Computed properties of In3AlGa2P3As3 (P31m)

In3AlGa2P3As3 was built from InGaPAs (P3m1; itself made from GaAs by substitution) by replacing 33.3% of the Ga by Al in an ordered pattern.

Method
Structure relaxed by PBE in our DFT code. Also run on that structure: the hybrid HSE06 (VASP). Relaxed separately: the machine-learned potential PET-OMat-S.

Computing times, on virtual CPUs of a shared Intel Xeon (Granite Rapids) server
Method | k-points | One run
PBE (our DFT code) | 4×4×4 | 79 s on 1 CPU
r2SCAN (our DFT code) | 4×4×4 | 56 s on 1 CPU
HSE06 (VASP) | 2×2×2 | not given
PET-OMat-S | n/a | under 1 s on 1 CPU
One run is the wall time to compute the 12-atom cell from scratch, at fixed geometry with those k-points, plus any analysis of its bands, orbitals and charges, which differs between methods.

The formation energy's elemental references include orthorhombic P.

Structure
data_In3AlGa2P3As3
_symmetry_space_group_name_H-M 'P31m'
_symmetry_Int_Tables_number 157
_cell_length_a 7.125
_cell_length_b 7.125
_cell_length_c 6.823
_cell_angle_alpha 90
_cell_angle_beta 90
_cell_angle_gamma 120
loop_
_atom_site_label
_atom_site_fract_x
_atom_site_fract_y
_atom_site_fract_z
P1 0 0.3322 0.8886
Al1 0 0 0.9919
Ga1 0.3333 0.6667 0.9934
As1 0 0 0.3542
As2 0.3333 0.6667 0.3576
In1 0 0.3325 0.51

Properties
Method | Band gap (eV) | Formation energy (eV/atom) | Volume per atom (Å³) | Bulk modulus (GPa)
PBE | 0.05 | −0.278 | 25.00 | 57
HSE06 | 0.80 | n/a | n/a | n/a
PET-OMat-S | n/a | −0.274 | 25.09 | 59

The PBE gap is so narrow that the bands may be crossed or inverted. r2SCAN in our DFT code disagrees on the formation energy, giving −0.402 eV/atom.

Stability
At 0 K, PBE finds no imaginary vibration at the zone centre.